Relaxed structures: BaTiO3

Biaxial strain was applied to BaTiO3 in the (110) plane. Positive strain is tensile. The atoms and the rest of the lattice relaxed, so that the only stress is the imposed one.

BaTiO3 (P4mm), -2.4% biaxial strain in the (110) plane, relaxed in PBE:
{"group": "Cmm2", "cell": {"a": 5.5, "b": 5.705, "c": 4.102}, "sites": [["Ba", "2b", 0, 0.5, 0.5849], ["O", "2a", 0, 0, 0.5487], ["O", "4c", 0.25, 0.25, 0.0623], ["Ti", "2a", 0, 0, 0.1018]]}

BaTiO3 (P4mm), -1.2% biaxial strain in the (110) plane, relaxed in PBE:
{"group": "Cmm2", "cell": {"a": 5.568, "b": 5.669, "c": 4.152}, "sites": [["Ba", "2b", 0, 0.5, 0.588], ["O", "2a", 0, 0, 0.5442], ["O", "4c", 0.25, 0.25, 0.0612], ["Ti", "2a", 0, 0, 0.1055]]}

BaTiO3 (P4mm), +1.2% biaxial strain in the (110) plane, relaxed in PBE:
{"group": "Cmm2", "cell": {"a": 5.604, "b": 5.703, "c": 4.253}, "sites": [["Ba", "2b", 0, 0.5, 0.4049], ["O", "2a", 0, 0, 0.4648], ["O", "4c", 0.25, 0.25, 0.9408], ["Ti", "2a", 0, 0, 0.8887]]}

BaTiO3 (P4mm), +2.4% biaxial strain in the (110) plane, relaxed in PBE:
{"group": "Cmm2", "cell": {"a": 5.574, "b": 5.771, "c": 4.304}, "sites": [["Ba", "2b", 0, 0.5, 0.4004], ["O", "2a", 0, 0, 0.4693], ["O", "4c", 0.25, 0.25, 0.942], ["Ti", "2a", 0, 0, 0.8864]]}

BaTiO3 (P4mm), +2.4% biaxial strain in the (110) plane, other dimensions held, relaxed in PBE:
{"group": "Cmm2", "cell": {"a": 5.636, "b": 5.771, "c": 4.304}, "sites": [["Ba", "2b", 0, 0.5, 0.3998], ["O", "2a", 0, 0, 0.4699], ["O", "4c", 0.25, 0.25, 0.9419], ["Ti", "2a", 0, 0, 0.8863]]}
